Crystal record: WNbSi4C6 (P3m1)

WNbSi4C6 was derived from WMoSi4C6 (P3m1; itself made from SiC by substitution) by replacing Mo by Nb.

How was it computed?
We optimised the atoms and lattice with plane-wave r2SCAN in VASP, keeping the symmetry. We then ran the hybrid HSE06 (VASP) on the result. For comparison we relaxed it with PBEsol (VASP) and the machine-learned potential SevenNet-0.

Computing times, on virtual CPUs of a shared Intel Xeon server
Method | k-points | One run
r2SCAN (VASP) | 13×13×2 | not given
r2SCAN (GPAW) | 13×13×2 | 5 min on 8 CPUs
PBEsol (VASP) | 13×13×2 | not given
HSE06 (VASP) | 12×12×2 | not given
SevenNet-0 | n/a | under 1 s on 1 CPU
PBEsol+DMFT (w2dynamics) | 14×14×2 | not given
One run is the wall time to compute the 12-atom cell from scratch, at fixed geometry with those k-points, plus any analysis of its bands, orbitals and charges, which differs between methods. HSE06 (VASP) takes its exact exchange from every second k-point along each axis. DMFT's k-points and times are for primitive cells, which can have fewer atoms, and one run covers its bands and all the iterations of its loop.

The formation energy's elemental references include diamond-cubic C. HSE06 tends to make a metal's bands too wide and its moments too large, so a GGA is often nearer to measurement. The density of states is a broadened average over interpolated bands, and can be 20% or more from the value at the Fermi level itself.

Where are the atoms?
The crystal is trigonal (P3m1). Its primitive cell in POSCAR format:
WNbSi4C6
1.0
3.1258 0 0
-1.5629 2.707 0
0 0 16.1941
C Si Nb W
6 4 1 1
Direct
0.3333 0.6667 0.8758
0.3333 0.6667 0.3743
0.6667 0.3333 0.7221
0 0 0.2202
0 0 0.5289
0.6667 0.3333 0.0308
0.6667 0.3333 0.8397
0 0 0.3387
0.3333 0.6667 0.4943
0.3333 0.6667 0.9952
0 0 0.6639
0.6667 0.3333 0.1623

What does the calculation predict?
Property | r2SCAN | HSE06 | PBEsol | SevenNet-0
Formation energy (eV/atom) | −0.003 | n/a | 0.078 | −0.064
Volume per atom (Å³) | 11.42 | n/a | 11.34 | 11.45
Bulk modulus (GPa) | n/a | n/a | n/a | 208
Density of states within 0.4 eV of E_F (states/eV per atom) | 0.30 | 0.24 | 0.33 | n/a

It has no band gap in r2SCAN, and the states at the Fermi level are mainly Nb d and W d. It has none in HSE06 either. Dynamical mean-field theory (PBEsol+DMFT in w2dynamics; U = 3 eV and J = 0.48 eV on Nb d) describes the paramagnet at 600 K. Such results depend on U and J. The paramagnet is a Fermi liquid. It has a mass enhancement of 1.0 and no large unscreened d moment.

What is known of its stability?
At 0 K, SevenNet-0 finds no imaginary vibration in a supercell of 48 atoms.